Relaxed structures: LuFe2

One point defect at a time was put into LuFe2: Fe vacancy (site 1 of 2); Lu vacancy; H interstitial. The perfect cell has 36 atoms. Its lattice was held, and the atoms relaxed.

LuFe2 (P63/mmc), spin-polarized, relaxed in PBEsol:
{"group": "P6_3/mmc", "cell": {"a": 4.951, "c": 8.085}, "sites": [["Fe", "2a", 0, 0, 0], ["Fe", "6h", 0.1663, 0.3326, 0.75], ["Lu", "4f", "1/3", "2/3", 0.0623]]}

A neutral Fe vacancy (site 1 of 2) in LuFe2 (P63/mmc), 36-atom cell, spin-polarized, relaxed in PBEsol:
{"group": "P-31m", "cell": {"a": 8.576, "c": 8.085}, "sites": [["Fe", "1b", 0, 0, 0.5], ["Fe", "2c", "1/3", "2/3", 0], ["Fe", "2d", "1/3", "2/3", 0.5], ["Fe", "6k", 0, 0.1666, 0.2556], ["Fe", "12l", 0.1664, 0.5001, 0.2495], ["Lu", "6k", 0, 0.3331, 0.9375], ["Lu", "6k", 0, 0.3345, 0.5628]]}

A neutral Lu vacancy in LuFe2 (P63/mmc), 36-atom cell, spin-polarized, relaxed in PBEsol:
{"group": "P31m", "cell": {"a": 8.576, "c": 8.085}, "sites": [["Fe", "3c", 0, 0.4896, 0.7505], ["Fe", "3c", 0, 0.6474, 0.9989], ["Fe", "3c", 0, 0.6637, 0.5003], ["Fe", "3c", 0, 0.8338, 0.2686], ["Fe", "6d", 0.1636, 0.661, 0.2462], ["Fe", "6d", 0.1647, 0.8202, 0.746], ["Lu", "1a", 0, 0, 0.6154], ["Lu", "2b", "1/3", "2/3", 0.5583], ["Lu", "2b", "1/3", "2/3", 0.9413], ["Lu", "3c", 0, 0.2835, 0.0458], ["Lu", "3c", 0, 0.3284, 0.4342]]}

A neutral H interstitial in LuFe2 (P63/mmc), 36-atom cell, spin-polarized, relaxed in PBEsol:
{"group": "Amm2", "cell": {"a": 8.085, "b": 14.854, "c": 8.576}, "sites": [["Fe", "2a", 0, 0, 0.5018], ["Fe", "2b", 0.5, 0, 0.8303], ["Fe", "4c", 0.2508, 0, 0.6651], ["Fe", "4d", 0, 0.0833, 0.7491], ["Fe", "4d", 0, 0.0905, 0.2507], ["Fe", "4d", 0, 0.1677, 0.9975], ["Fe", "4d", 0, 0.2493, 0.7509], ["Fe", "4e", 0.5, 0.0829, 0.5812], ["Fe", "4e", 0.5, 0.0838, 0.0819], ["Fe", "4e", 0.5, 0.1664, 0.3317], ["Fe", "4e", 0.5, 0.2496, 0.5812], ["Fe", "8f", 0.2519, 0.1674, 0.1652], ["H", "2a", 0, 0, 0.153], ["Lu", "4c", 0.1916, 0, 0.9953], ["Lu", "4c", 0.3107, 0, 0.3315], ["Lu", "8f", 0.1876, 0.1667, 0.4997], ["Lu", "8f", 0.3129, 0.1671, 0.8317]]}
